Trigonal Mo3S5Te from first principles

This crystal was modelled from Hf3S5Te (P3m1; itself made from HfS2 by substitution) by replacing Hf by Mo.

How was it computed?
r2SCAN+rVV10: meta-GGA DFT (VASP), gave the structure
HSE06: hybrid DFT (VASP), at the r2SCAN+rVV10 geometry

Computing times, on virtual CPUs of a shared Intel Xeon server
Method | k-points | One run
r2SCAN+rVV10 (VASP) | 11×11×2 | 5.6 min on 2 CPUs
TM (VASP) | 11×11×2 | 62 min on 1 CPU
HSE06 (VASP) | 10×10×2 | 14 min on 16 CPUs
One run is the wall time to compute the 9-atom cell from scratch, at fixed geometry with those k-points, plus any analysis of its bands, orbitals and charges, which differs between methods. HSE06 (VASP) takes its exact exchange from every second k-point along each axis.

A machine-learned potential finds that this structure, once disturbed, distorts and gains at least 83 meV per atom. The formation energy's elemental references include the S8 molecule. HSE06 tends to make a metal's bands too wide and its moments too large, so a GGA is often nearer to measurement. The density of states is a broadened average over interpolated bands, and can be 20% or more from the value at the Fermi level itself.

Where are the atoms?
The crystal is trigonal (P3m1). Its primitive cell in JSON:
{"lattice_angstrom": [[-1.6333, 2.829, 0.0], [-1.6333, -2.829, 0.0], [0.0, 0.0, 18.5926]], "species": ["S", "S", "S", "S", "S", "Te", "Mo", "Mo", "Mo"], "fractional": [[0.6667, 0.3333, 0.2659], [0.6667, 0.3333, 0.5826], [0.3333, 0.6667, 0.4299], [0.6667, 0.3333, 0.8986], [0.3333, 0.6667, 0.7464], [0.3333, 0.6667, 0.0864], [0.0, 0.0, 0.9776], [0.0, 0.0, 0.348], [0.0, 0.0, 0.6645]]}

What does the calculation predict?
Property | Method and value
Formation energy (eV/atom) | r2SCAN+rVV10 gives −0.650
Volume per atom (Å³) | r2SCAN+rVV10 gives 19.09
Density of states at E_F (states/eV per atom) | r2SCAN+rVV10 gives 0.35, HSE06 gives 0.21

It has no band gap in r2SCAN+rVV10, and the states at the Fermi level are mainly Mo d and S p. It has none in HSE06 either.